Relaxed structures: ScN

Biaxial strain was applied to ScN in the (001) plane. Positive strain is tensile. The atoms and the rest of the lattice relaxed, so that the only stress is the imposed one.

ScN (Fm-3m), +0.8% biaxial strain in the (001) plane, relaxed in PBEsol (VASP):
{"group": "I4/mmm", "cell": {"a": 3.188, "c": 4.455}, "sites": [["N", "2b", 0, 0, 0.5], ["Sc", "2a", 0, 0, 0]]}

ScN (Fm-3m), +1.6% biaxial strain in the (001) plane, relaxed in PBEsol (VASP):
{"group": "I4/mmm", "cell": {"a": 3.213, "c": 4.438}, "sites": [["N", "2b", 0, 0, 0.5], ["Sc", "2a", 0, 0, 0]]}

ScN (Fm-3m), +2.4% biaxial strain in the (001) plane, relaxed in PBEsol (VASP):
{"group": "I4/mmm", "cell": {"a": 3.239, "c": 4.422}, "sites": [["N", "2b", 0, 0, 0.5], ["Sc", "2a", 0, 0, 0]]}

ScN (Fm-3m), +2.4% biaxial strain in the (001) plane, other dimensions held, relaxed in PBEsol (VASP):
{"group": "I4/mmm", "cell": {"a": 3.239, "c": 4.473}, "sites": [["N", "2b", 0, 0, 0.5], ["Sc", "2a", 0, 0, 0]]}
